Crystal record: TiNbCN (P4mm)

The starting structure is that of TiN (Fm-3m), with 1/2 of the N replaced by C and 1/2 of the Ti replaced by Nb in one ordered arrangement.

We optimised the atoms and lattice with plane-wave r2SCAN in our DFT code, keeping the symmetry. For comparison we relaxed it with PBEsol (our DFT code), the hybrid HSEsol+SOC (our DFT code) and the machine-learned potential MACE-MPA-0.

Computing times, on virtual CPUs of a shared AMD EPYC server
Method | k-points | One run
r2SCAN (our DFT code) | 12×12×4 | 65 s on 1 CPU
r2SCAN (VASP) | 12×12×4 | not given
PBEsol (our DFT code) | 12×12×4 | 44 s on 1 CPU
revTPSS (VASP) | 12×12×4 | not given
HSE06 (our DFT code) | 10×10×3 | 1.9 min on 2 CPUs
HSEsol+SOC (our DFT code) | 10×10×3 | 2.6 min on 12 CPUs
MACE-MPA-0 | n/a | under 1 s on 1 CPU
One run is the wall time to compute the 8-atom cell from scratch, at fixed geometry with those k-points, plus any analysis of its bands, orbitals and charges, which differs between methods.

The formation energy's elemental references include diamond-cubic C. HSEsol+SOC tends to make a metal's bands too wide and its moments too large, so a GGA is often nearer to measurement. HSEsol is HSE06's screened hybrid on PBEsol in place of PBE. The density of states is a broadened average over interpolated bands, and can be 20% or more from the value at the Fermi level itself.

The crystal is tetragonal (P4mm). Its primitive cell in POSCAR format:
TiNbCN
1.0
3.0954 0 0
0 3.0954 0
0 0 8.7282
C N Ti Nb
2 2 2 2
Direct
0 0 0.7489
0.5 0.5 0.0009
0 0 0.2512
0.5 0.5 0.4984
0 0 0.9997
0 0 0.503
0.5 0.5 0.2447
0.5 0.5 0.7533

Property | Method and value
Formation energy (eV/atom) | r2SCAN gives −1.227, PBEsol gives −1.187, MACE-MPA-0 gives −1.071
Volume per atom (Å³) | r2SCAN gives 10.45, PBEsol gives 10.23, HSEsol+SOC gives 10.09, MACE-MPA-0 gives 10.56
Bulk modulus (GPa) | PBEsol gives 305, MACE-MPA-0 gives 287
Density of states at E_F (states/eV per atom) | r2SCAN gives 0.40, PBEsol gives 0.39, HSEsol+SOC gives 0.33
Shear modulus (GPa) | PBEsol gives 195, MACE-MPA-0 gives 153
Debye temperature from elasticity (K) | PBEsol gives 817, MACE-MPA-0 gives 729
Highest phonon at Γ (cm⁻¹) | PBEsol gives 688, MACE-MPA-0 gives 643

It has no band gap in r2SCAN, and the states at the Fermi level are mainly Ti d and Nb d. It has none in HSE06 or HSEsol+SOC either.

At 0 K, PBEsol finds an imaginary vibration in a supercell of 256 atoms, which may only come from too few k-points.